Relaxed structures: TaTe2

Sheets with different numbers of (0001) layers were taken from layered TaTe2, stacked as in the bulk. Each sheet stands free in vacuum, and its atoms and in-plane lattice relaxed.

A sheet of TaTe2 (P63/mmc), 1 layer, relaxed in PBE+D3(BJ) (VASP):
3
Lattice="3.6255 0 0 -1.8127 3.1397 0 0 0 16.6615" pbc="T T F"
Te 1.813 1.047 6.479
Ta 0 0 8.331
Te 0 2.093 10.182

A sheet of TaTe2 (P63/mmc), 2 layers, relaxed in PBE+D3(BJ) (VASP):
6
Lattice="3.6346 0 0 -1.8173 3.1477 0 0 0 23.2237" pbc="T T F"
Te 1.817 1.049 6.458
Ta 0 0 8.312
Te 0 2.098 10.14
Te 1.817 1.049 13.1
Ta 0 0 14.918
Te 1.817 1.049 16.785

A sheet of TaTe2 (P63/mmc), 4 layers, relaxed in PBE+D3(BJ) (VASP):
12
Lattice="3.6416 0 0 -1.8208 3.1537 0 0 0 36.3759" pbc="T T F"
Te 1.821 1.051 6.443
Ta 0 0 8.297
Te 0 2.102 10.118
Te 1.821 1.051 13.068
Ta 0 0 14.891
Te 1.821 1.051 16.711
Te 0 2.102 19.654
Ta 0 0 21.484
Te 1.821 1.051 23.321
Te 0 2.102 26.287
Ta 0 0 28.101
Te 0 2.102 29.964
